Crystal record: K2CdSiS4 (C2)

K2CdSiS4 was built from K2CdSnS4 (C2) by replacing Sn by Si.

r2SCAN: meta-GGA DFT, gave the structure
HSE06: hybrid DFT, relaxed for itself
PBEsol: plane-wave DFT, relaxed for itself
PET-OMAD-S+D3(BJ): machine-learned potential, relaxed for itself

Computing times, on virtual CPUs of a shared AMD EPYC server
Method | k-points | One run
r2SCAN | 5×5×5 | 64 s on 1 CPU
PBEsol | 5×5×5 | 23 s on 1 CPU
DD-RSH-CAM | 3×3×3 | 59 s on 1 CPU
HSE06 | 3×3×3 | 58 s on 1 CPU
PET-OMAD-S+D3(BJ) | n/a | under 1 s on 1 CPU
One run is the wall time to compute the 8-atom cell from scratch, at fixed geometry with those k-points, plus any analysis of its bands, orbitals and charges, which differs between methods. One run of DD-RSH-CAM leaves out the run for its permittivity. Semilocal runs correct the energies, forces and stresses of HSE06 for a coarse k-mesh, and a single run's time leaves them out.

To within 0.02 Å, the relaxed crystal has the higher symmetry I-4. In a test of crystals so near a higher symmetry, about one in twenty had stopped over 1 meV per atom short of its minimum. The formation energy's elemental references include the S8 molecule. The HSE06 k-mesh is coarse, which can put its gap about 0.05 eV off.

data_K2CdSiS4
_symmetry_space_group_name_H-M 'C2'
_symmetry_Int_Tables_number 5
_cell_length_a 10.066
_cell_length_b 8.302
_cell_length_c 7.119
_cell_angle_alpha 90
_cell_angle_beta 134.99
_cell_angle_gamma 90
loop_
_atom_site_label
_atom_site_fract_x
_atom_site_fract_y
_atom_site_fract_z
S1 0.3479 0.0684 0.1403
S2 0.2924 0.333 0.4445
K1 0 0.9505 0
K2 0 0.2006 0.5
Cd1 0 0.4506 0
Si1 0 0.7007 0.5

Si has 4 S at 2.14 Å.

Property | r2SCAN | HSE06 | PBEsol | PET-OMAD-S+D3(BJ)
Band gap (eV) | 3.26 | 3.83 | 2.72 | n/a
Formation energy (eV/atom) | −1.168 | −1.087 | −0.998 | −1.095
Volume per atom (Å³) | 26.29 | 26.76 | 25.69 | 24.05
Mean static permittivity | 10.3 | n/a | 11.4 | n/a
Bulk modulus (GPa) | n/a | 29 | n/a | 31
Harmonic-mean electron mass (m_e) | 0.375 | 0.352 | 0.338 | n/a

In r2SCAN the gap is indirect; the valence edge is mainly S p.

At 0 K, r2SCAN finds no imaginary vibration at the zone centre, though PBEsol finds almost no stiffness against one strain.